Relaxed structures: Sr2Ni3AuSb4

In Sr2Ni3AuSb4, one Sb atom in 12 (site 1 of 3) was replaced by Si or As. All runs used one cell of 30 atoms, in which the atoms and the lattice relaxed.

Sr2Ni3AuSb4 (C222), relaxed in r2SCAN:
{"group": "C222", "cell": {"a": 6.461, "b": 6.467, "c": 10.402}, "sites": [["Au", "2b", 0, 0.5, 0], ["Ni", "2a", 0, 0, 0], ["Ni", "4k", 0.25, 0.25, 0.3851], ["Sb", "2c", 0, 0.5, 0.5], ["Sb", "2d", 0, 0, 0.5], ["Sb", "4k", 0.25, 0.25, 0.1419], ["Sr", "4k", 0.25, 0.25, 0.7525]]}

Sr2Ni3AuSb4 (C222), relaxed in PBEsol:
{"group": "C222", "cell": {"a": 6.399, "b": 6.404, "c": 10.317}, "sites": [["Au", "2b", 0, 0.5, 0], ["Ni", "2a", 0, 0, 0], ["Ni", "4k", 0.25, 0.25, 0.384], ["Sb", "2c", 0, 0.5, 0.5], ["Sb", "2d", 0, 0, 0.5], ["Sb", "4k", 0.25, 0.25, 0.142], ["Sr", "4k", 0.25, 0.25, 0.7522]]}

Sr2Ni3AuSb4 (C222), relaxed in r2SCAN+SOC:
{"group": "C222", "cell": {"a": 6.458, "b": 6.464, "c": 10.394}, "sites": [["Au", "2b", 0, 0.5, 0], ["Ni", "2a", 0, 0, 0], ["Ni", "4k", 0.25, 0.25, 0.3849], ["Sb", "2c", 0, 0.5, 0.5], ["Sb", "2d", 0, 0, 0.5], ["Sb", "4k", 0.25, 0.25, 0.1416], ["Sr", "4k", 0.25, 0.25, 0.7527]]}

Si substituting for Sb (site 1 of 3) in Sr2Ni3AuSb4 (C222), 1 in 12, relaxed in r2SCAN:
{"group": "C222", "cell": {"a": 6.411, "b": 19.207, "c": 10.386}, "sites": [["Au", "2b", 0, 0.5, 0], ["Au", "4g", 0, 0.164, 0], ["Ni", "2a", 0, 0, 0], ["Ni", "4g", 0, 0.3358, 0], ["Ni", "4k", 0.25, 0.25, 0.3843], ["Ni", "8l", 0.2341, 0.4238, 0.6096], ["Sb", "2d", 0, 0, 0.5], ["Sb", "4h", 0, 0.1643, 0.5], ["Sb", "4h", 0, 0.3359, 0.5], ["Sb", "4k", 0.25, 0.25, 0.14], ["Sb", "8l", 0.2496, 0.418, 0.8542], ["Si", "2c", 0, 0.5, 0.5], ["Sr", "4k", 0.25, 0.25, 0.751], ["Sr", "8l", 0.2468, 0.417, 0.2513]]}

Si substituting for Sb (site 1 of 3) in Sr2Ni3AuSb4 (C222), 1 in 12, relaxed in PBEsol:
{"group": "C222", "cell": {"a": 6.349, "b": 19.024, "c": 10.297}, "sites": [["Au", "2b", 0, 0.5, 0], ["Au", "4g", 0, 0.164, 0], ["Ni", "2a", 0, 0, 0], ["Ni", "4g", 0, 0.3359, 0], ["Ni", "4k", 0.25, 0.25, 0.3832], ["Ni", "8l", 0.2347, 0.4234, 0.6106], ["Sb", "2d", 0, 0, 0.5], ["Sb", "4h", 0, 0.1645, 0.5], ["Sb", "4h", 0, 0.3356, 0.5], ["Sb", "4k", 0.25, 0.25, 0.1399], ["Sb", "8l", 0.2498, 0.418, 0.854], ["Si", "2c", 0, 0.5, 0.5], ["Sr", "4k", 0.25, 0.25, 0.751], ["Sr", "8l", 0.2467, 0.417, 0.2518]]}

Si substituting for Sb (site 1 of 3) in Sr2Ni3AuSb4 (C222), 1 in 12, relaxed in r2SCAN+SOC:
{"group": "C222", "cell": {"a": 6.409, "b": 19.191, "c": 10.379}, "sites": [["Au", "2b", 0, 0.5, 0], ["Au", "4g", 0, 0.1639, 0], ["Ni", "2a", 0, 0, 0], ["Ni", "4g", 0, 0.3361, 0], ["Ni", "4k", 0.25, 0.25, 0.3841], ["Ni", "8l", 0.2343, 0.4238, 0.6098], ["Sb", "2d", 0, 0, 0.5], ["Sb", "4h", 0, 0.1644, 0.5], ["Sb", "4h", 0, 0.336, 0.5], ["Sb", "4k", 0.25, 0.25, 0.1395], ["Sb", "8l", 0.2496, 0.418, 0.8545], ["Si", "2c", 0, 0.5, 0.5], ["Sr", "4k", 0.25, 0.25, 0.7513], ["Sr", "8l", 0.2468, 0.417, 0.2511]]}

Si substituting for Sb (site 1 of 3) in Sr2Ni3AuSb4 (C222), 1 in 12, relaxed in HSE06:
{"group": "C222", "cell": {"a": 6.396, "b": 19.164, "c": 10.353}, "sites": [["Au", "2b", 0, 0.5, 0], ["Au", "4g", 0, 0.1643, 0], ["Ni", "2a", 0, 0, 0], ["Ni", "4g", 0, 0.3354, 0], ["Ni", "4k", 0.25, 0.25, 0.3848], ["Ni", "8l", 0.234, 0.4242, 0.6085], ["Sb", "2d", 0, 0, 0.5], ["Sb", "4h", 0, 0.1641, 0.5], ["Sb", "4h", 0, 0.336, 0.5], ["Sb", "4k", 0.25, 0.25, 0.1394], ["Sb", "8l", 0.2498, 0.4182, 0.8548], ["Si", "2c", 0, 0.5, 0.5], ["Sr", "4k", 0.25, 0.25, 0.7511], ["Sr", "8l", 0.2469, 0.4168, 0.2507]]}

As substituting for Sb (site 1 of 3) in Sr2Ni3AuSb4 (C222), 1 in 12, relaxed in r2SCAN:
{"group": "C222", "cell": {"a": 6.439, "b": 19.31, "c": 10.348}, "sites": [["As", "2c", 0, 0.5, 0.5], ["Au", "2b", 0, 0.5, 0], ["Au", "4g", 0, 0.1641, 0], ["Ni", "2a", 0, 0, 0], ["Ni", "4g", 0, 0.3355, 0], ["Ni", "4k", 0.25, 0.25, 0.3846], ["Ni", "8l", 0.2392, 0.4204, 0.6099], ["Sb", "2d", 0, 0, 0.5], ["Sb", "4h", 0, 0.1655, 0.5], ["Sb", "4h", 0, 0.3334, 0.5], ["Sb", "4k", 0.25, 0.25, 0.14], ["Sb", "8l", 0.2497, 0.4174, 0.855], ["Sr", "4k", 0.25, 0.25, 0.7531], ["Sr", "8l", 0.2466, 0.4175, 0.2523]]}

As substituting for Sb (site 1 of 3) in Sr2Ni3AuSb4 (C222), 1 in 12, relaxed in PBEsol:
{"group": "C222", "cell": {"a": 6.375, "b": 19.122, "c": 10.267}, "sites": [["As", "2c", 0, 0.5, 0.5], ["Au", "2b", 0, 0.5, 0], ["Au", "4g", 0, 0.1643, 0], ["Ni", "2a", 0, 0, 0], ["Ni", "4g", 0, 0.3352, 0], ["Ni", "4k", 0.25, 0.25, 0.3836], ["Ni", "8l", 0.2392, 0.4205, 0.6111], ["Sb", "2d", 0, 0, 0.5], ["Sb", "4h", 0, 0.1655, 0.5], ["Sb", "4h", 0, 0.3335, 0.5], ["Sb", "4k", 0.25, 0.25, 0.1401], ["Sb", "8l", 0.2497, 0.4174, 0.8549], ["Sr", "4k", 0.25, 0.25, 0.7526], ["Sr", "8l", 0.2467, 0.4175, 0.2524]]}

As substituting for Sb (site 1 of 3) in Sr2Ni3AuSb4 (C222), 1 in 12, relaxed in r2SCAN+SOC:
{"group": "C222", "cell": {"a": 6.436, "b": 19.3, "c": 10.341}, "sites": [["As", "2c", 0, 0.5, 0.5], ["Au", "2b", 0, 0.5, 0], ["Au", "4g", 0, 0.164, 0], ["Ni", "2a", 0, 0, 0], ["Ni", "4g", 0, 0.3358, 0], ["Ni", "4k", 0.25, 0.25, 0.3843], ["Ni", "8l", 0.2392, 0.4204, 0.61], ["Sb", "2d", 0, 0, 0.5], ["Sb", "4h", 0, 0.1655, 0.5], ["Sb", "4h", 0, 0.3334, 0.5], ["Sb", "4k", 0.25, 0.25, 0.1394], ["Sb", "8l", 0.2498, 0.4175, 0.8552], ["Sr", "4k", 0.25, 0.25, 0.7534], ["Sr", "8l", 0.2465, 0.4174, 0.2521]]}

As substituting for Sb (site 1 of 3) in Sr2Ni3AuSb4 (C222), 1 in 12, relaxed in HSE06:
{"group": "C222", "cell": {"a": 6.421, "b": 19.238, "c": 10.329}, "sites": [["As", "2c", 0, 0.5, 0.5], ["Au", "2b", 0, 0.5, 0], ["Au", "4g", 0, 0.1648, 0], ["Ni", "2a", 0, 0, 0], ["Ni", "4g", 0, 0.3345, 0], ["Ni", "4k", 0.25, 0.25, 0.3853], ["Ni", "8l", 0.2393, 0.4205, 0.6095], ["Sb", "2d", 0, 0, 0.5], ["Sb", "4h", 0, 0.1655, 0.5], ["Sb", "4h", 0, 0.3336, 0.5], ["Sb", "4k", 0.25, 0.25, 0.1399], ["Sb", "8l", 0.2498, 0.4172, 0.8559], ["Sr", "4k", 0.25, 0.25, 0.7531], ["Sr", "8l", 0.2465, 0.4176, 0.2517]]}
